Relaxed structures: SeMoO6

In SeMoO6 at 2.5 GPa, every Se atom was replaced by Cr or Re. Each began in the structure of SeMoO6, and the atoms and the lattice relaxed at 2.5 GPa within its symmetry.

SeMoO6 (P4/mmm), at 2.5 GPa, relaxed in PBEsol (VASP):
{"group": "P4/mmm", "cell": {"a": 3.717, "c": 7.341}, "sites": [["Mo", "1b", 0, 0, 0.5], ["O", "2e", 0, 0.5, 0.5], ["O", "2f", 0, 0.5, 0], ["O", "2g", 0, 0, 0.2443], ["Se", "1a", 0, 0, 0]]}

ReMoO6 (P4/mmm), at 2.5 GPa, relaxed in PBEsol (VASP):
{"group": "P4/mmm", "cell": {"a": 3.763, "c": 7.536}, "sites": [["Mo", "1b", 0, 0, 0.5], ["O", "2e", 0, 0.5, 0.5], ["O", "2f", 0, 0.5, 0], ["O", "2g", 0, 0, 0.2467], ["Re", "1a", 0, 0, 0]]}
